YCr2Ga2 (I4/mmm)

This crystal was built from YCr2Si2 (I4/mmm) by replacing Si by Ga.

Method
Structure relaxed by r2SCAN in the program VASP. Relaxed separately: PBEsol (GPAW) and the machine-learned potential PET-OMat-S.

Computing times, on virtual CPUs of a shared Intel Xeon server
Method | k-points | One run
r2SCAN (VASP) | 10×10×10 | not given
r2SCAN (GPAW) | 10×10×10 | 5.6 min on 8 CPUs
PBEsol (GPAW) | 10×10×10 | 1.8 min on 8 CPUs
mBEEF (VASP) | 10×10×10 | not given
PET-OMat-S | n/a | under 1 s on 1 CPU
PBEsol+DMFT (w2dynamics) | 12×12×12 | not given
One run is the wall time to compute the 5-atom cell from scratch, at fixed geometry with those k-points, plus any analysis of its bands, orbitals and charges, which differs between methods. DMFT's k-points and times are for primitive cells, which can have fewer atoms, and one run covers its bands and all the iterations of its loop.

A machine-learned potential finds that this structure, once disturbed, distorts and gains at least 20 meV per atom. r2SCAN tends to overstate a metal's moments. The density of states is a broadened average over interpolated bands, and can be 20% or more from the value at the Fermi level itself. Bulk YCr2Ga2 was computed with one antiparallel order, which can lower its symmetry. At its relaxed geometry under PBEsol, the parallel order ends about 110 meV per magnetic atom higher, and no other order was tried. That test may not hold for r2SCAN, which finds much larger moments.

Properties
Method | Formation energy (eV/atom) | Volume per atom (Å³) | Density of states at E_F (states/eV per atom)
r2SCAN | −0.347 | 18.47 | 0.59
PBEsol | −0.163 | 16.89 | 0.62
PET-OMat-S | −0.127 | 16.83 | n/a

It has no band gap in r2SCAN. Dynamical mean-field theory (PBEsol+DMFT in w2dynamics; U = 4.5 eV and J = 0.7 eV on Cr d) describes the paramagnet at 600 K. Such results depend on U and J. The paramagnet is a bad metal, in which d electrons of Cr scatter too strongly to form quasiparticles, so it has no mass enhancement. It has unscreened d moments of up to 3.9 μB.

Stability
At 0 K, PET-OMat-S finds it unstable, with imaginary vibration at the zone centre (down to 27i cm⁻¹).

Structure
Tetragonal, I4/mmm (No. 139), with a = 3.955 Å, c = 11.806 Å
Ga 4e (0, 0, 0.3950)
Cr 4d (0, 1/2, 1/4)
Y 2a (0, 0, 0)